Crystal record: TaNb2BiO10 (P-4)

TaNb2BiO10 was built from TaNb2VO10 (P-4; itself made from NbVO5 by substitution) by replacing V by Bi.

How was it computed?
PBEsol: plane-wave DFT (VASP), gave the structure
PET-OMat-S+D3(BJ): machine-learned potential, relaxed for itself
LAK: meta-GGA DFT (VASP), at the PBEsol geometry

Computing times, on virtual CPUs of a shared server
Method | k-points | One run
PBEsol (VASP) | 4×4×6 | 4 min on 1 CPU
LAK (VASP) | 4×4×6 | 7.2 min on 4 CPUs
PET-OMat-S+D3(BJ) | n/a | under 1 s on 1 CPU
One run is the wall time to compute the 14-atom cell from scratch, at fixed geometry with those k-points, plus any analysis of its bands, orbitals and charges, which differs between methods.

A machine-learned potential finds that this structure, once disturbed, distorts and gains at least 16 meV per atom. Spin-orbit coupling is left out of the properties listed below, though the crystal holds Bi.

Where are the atoms?
The crystal is tetragonal (P-4). Its primitive cell in fractional coordinates:
a, b, c = 6.997, 6.997, 3.968 Å; α, β, γ = 90°, 90°, 90°
O 0.5606 0.2748 0.2096
O 0.2748 0.4394 0.7904
O 0 0.5 0.2729
O 0.7252 0.5606 0.7904
O 0.4394 0.7252 0.2096
O 0.0474 0.7806 0.7514
O 0.7806 0.9526 0.2486
O 0.5 0 0.7271
O 0.2194 0.0474 0.2486
O 0.9526 0.2194 0.7514
Bi 0.5 0.5 0.5
Nb 0 0.5 0.8165
Nb 0.5 0 0.1835
Ta 0 0 0.5

What does the calculation predict?
Band gap (eV): PBEsol gives 0.52, LAK gives 1.01
Formation energy (eV/atom): PBEsol gives −2.180
Volume per atom (Å³): PBEsol gives 13.88, PET-OMat-S+D3(BJ) gives 14.20
Bulk modulus (GPa): PET-OMat-S+D3(BJ) gives 44
Harmonic-mean electron mass (m_e): PBEsol gives 0.431

In PBEsol the gap is indirect; the valence edge is mainly O p; the conduction edge is mainly O p and Bi s.

What is known of its stability?
At 0 K, PET-OMat-S+D3(BJ) finds a vibration that is very soft or unstable.